Crystal record: La2Sn2O5Se2 (I4/mmm)

La2Sn2O5Se2 was modelled from La2Hf2O5Se2 (I4/mmm) by replacing Hf by Sn.

The geometry is from r2SCAN (VASP, 520 eV cutoff) under symmetry constraints. Single-point runs followed with the hybrid HSE06 (VASP). Values from PBEsol (VASP) and the machine-learned potential MACE-MPA-0+D3(BJ) follow a separate relaxation.

Computing times, on virtual CPUs of a shared Intel Xeon server
Method | k-points | One run
r2SCAN (VASP) | 6×6×6 | 4.7 min on 2 CPUs
PBEsol (VASP) | 6×6×6 | 2.8 min on 2 CPUs
mBJ (VASP) | 6×6×6 | 15 min on 1 CPU
OFR2 (VASP) | 6×6×6 | 5 min on 16 CPUs
B3PW91 (VASP) | 3×3×3 | 3.5 min on 12 CPUs
HSE06 (VASP) | 3×3×3 | 4.2 min on 12 CPUs
MACE-MPA-0+D3(BJ) | n/a | under 1 s on 1 CPU
One run is the wall time to compute the 11-atom cell from scratch, at fixed geometry with those k-points, plus any analysis of its bands, orbitals and charges, which differs between methods.

Optical values are for the mean permittivity over polarisations, from direct transitions, broadened by 0.1 eV or more, and lack excitons, local fields and phonons. They have a k-mesh of their own (8×8×8), which can leave them a few per cent off. For HSE06 they come from the transitions of r2SCAN, all moved by the difference between the direct gaps, which can jump by a few tenths of an eV where that gap changes its k-point or its bands. The onset of absorption is not the band gap. In tests on known crystals, it was typically 23% too low in PBEsol and 8% too low in r2SCAN, but 9% too high with the hybrid HSE06. In tests on transparent crystals, the index at 589 nm was typically 11% too high in PBEsol and 6% too high in r2SCAN, and 3 or 4% off with the hybrid HSE06.

data_La2Sn2O5Se2
_symmetry_space_group_name_H-M 'I4/mmm'
_symmetry_Int_Tables_number 139
_cell_length_a 4.061
_cell_length_b 4.061
_cell_length_c 24.759
_cell_angle_alpha 90
_cell_angle_beta 90
_cell_angle_gamma 90
loop_
_atom_site_label
_atom_site_fract_x
_atom_site_fract_y
_atom_site_fract_z
O1 0 0 0
O2 0 0.5 0.0993
Se1 0 0 0.2026
La1 0 0 0.3371
Sn1 0 0 0.0775

Sn has 5 O at 1.92 to 2.10 Å.

At 0 K, MACE-MPA-0+D3(BJ) finds no imaginary vibration in a supercell of 44 atoms.

Property | r2SCAN | HSE06 | PBEsol | MACE-MPA-0+D3(BJ)
Band gap (eV) | 0.40 | 0.77 | 0.00 | n/a
Formation energy (eV/atom) | −2.289 | n/a | −2.115 | −2.184
Volume per atom (Å³) | 18.56 | n/a | 18.27 | 18.70
Onset of strong absorption (10 per μm), in eV | 2.57 | 2.74 | n/a | n/a
Reflectance at 589 nm (%) | 20.5 | 19.7 | 23.6 | n/a
Refractive index at 589 nm | 2.61 | 2.58 | 2.77 | n/a

In r2SCAN the valence edge is mainly Se p. The hybrid B3PW91 in the program VASP disagrees on the band gap, giving 1.06 eV.